Relaxed structures: MoS2

In MoS2, a fraction x of the Mo atoms was replaced by W. Every composition used one cell of 9 atoms with 3 of these sites, and the atoms and the lattice relaxed.

MoS2 (R3m), relaxed in PBE+D3(BJ) (VASP):
{"group": "R3m", "cell": {"a": 3.152, "c": 17.96}, "sites": [["Mo", "3a", 0, 0, 0.9998], ["S", "3a", 0, 0, 0.2461], ["S", "3a", 0, 0, 0.4202]]}

Mo2WS6 (Cm), relaxed in PBE+D3(BJ) (VASP):
{"group": "Cm", "cell": {"a": 5.464, "b": 9.465, "c": 6.271, "beta": 106.89}, "sites": [["Mo", "4b", 0.0002, 0.3333, 0.0007], ["S", "2a", 0.0801, 0.5, 0.7397], ["S", "2a", 0.2541, 0.5, 0.2615], ["S", "4b", 0.0798, 0.1665, 0.7397], ["S", "4b", 0.2537, 0.1665, 0.2615], ["W", "2a", 0.0003, 0, 0.0008]]}

Mo2WS6 (Cm), relaxed in LDA (SIESTA):
{"group": "Cm", "cell": {"a": 5.43, "b": 9.405, "c": 6.211, "beta": 106.95}, "sites": [["Mo", "4b", 0.0002, 0.3333, 0.0007], ["S", "2a", 0.0797, 0.5, 0.7377], ["S", "2a", 0.255, 0.5, 0.2636], ["S", "4b", 0.079, 0.1664, 0.7377], ["S", "4b", 0.2543, 0.1664, 0.2636], ["W", "2a", 0.0003, 0, 0.0008]]}

MoW2S6 (Cm), relaxed in PBE+D3(BJ) (VASP):
{"group": "Cm", "cell": {"a": 5.467, "b": 9.47, "c": 6.286, "beta": 106.86}, "sites": [["Mo", "2a", 0.1665, 0.5, 0.9993], ["S", "2a", 0.087, 0, 0.2601], ["S", "2a", 0.4131, 0.5, 0.7386], ["S", "4b", 0.0866, 0.3332, 0.2601], ["S", "4b", 0.4127, 0.1668, 0.7386], ["W", "4b", 0.1664, 0.1667, 0.9992]]}

WS2 (Cm), relaxed in PBE+D3(BJ) (VASP):
{"group": "Cm", "cell": {"a": 5.468, "b": 3.157, "c": 6.303, "beta": 106.79}, "sites": [["S", "2a", 0.2463, 0, 0.7387], ["S", "2a", 0.4199, 0, 0.26], ["W", "2a", 0.4998, 0.5, 0.9993]]}

WS2 (Cm), relaxed in LDA (SIESTA):
{"group": "Cm", "cell": {"a": 5.431, "b": 3.135, "c": 6.221, "beta": 106.96}, "sites": [["S", "2a", 0.0789, 0.5, 0.7373], ["S", "2a", 0.2549, 0.5, 0.264], ["W", "2a", 0.0002, 0, 0.0007]]}
